Computed properties of Sr2SbNbO6 (P4/mmm)

This crystal was modelled from Sr2BiNbO6 (P4/mmm; itself made from SrTiO3 by substitution) by replacing Bi by Ti, then replacing Ti by Sb.

PBE: plane-wave DFT (Quantum ESPRESSO), gave the structure
SevenNet-0: machine-learned potential, relaxed for itself

Computing times, on virtual CPUs of a shared server
Method | k-points | One run
PBE (Quantum ESPRESSO) | 8×8×4 | 81 s on 6 CPUs
MS2 (VASP) | 8×8×4 | not given
SevenNet-0 | n/a | under 1 s on 1 CPU
One run is the wall time to compute the 10-atom cell from scratch, at fixed geometry with those k-points, plus any analysis of its bands, orbitals and charges, which differs between methods.

A machine-learned potential finds that this structure, once disturbed, distorts and gains at least 94 meV per atom. The density of states is a broadened average over interpolated bands, and can be 20% or more from the value at the Fermi level itself.

The crystal is tetragonal (P4/mmm). Its primitive cell in extended XYZ format, in Å:
10
Lattice="-4.1896 0 0 0 -4.1896 0 0 0 8.3796" pbc="T T T"
O 0 -2.095 0
O -2.095 0 0
O -2.095 -2.095 6.137
O 0 -2.095 4.19
O -2.095 0 4.19
O -2.095 -2.095 2.243
Sr 0 0 6.258
Sr 0 0 2.121
Nb -2.095 -2.095 4.19
Sb -2.095 -2.095 0

At 0 K, local-orbital PBE in the program CP2K finds it unstable, with imaginary vibration at the zone centre (down to 169i cm⁻¹).

Formation energy (eV/atom): PBE gives −2.335, SevenNet-0 gives −2.379
Volume per atom (Å³): PBE gives 14.71, SevenNet-0 gives 14.61
Density of states at E_F (states/eV per atom): PBE gives 0.17
Highest phonon at Γ (cm⁻¹): SevenNet-0 gives 563

It has no band gap in PBE, and the states at the Fermi level are mainly Nb d and O p.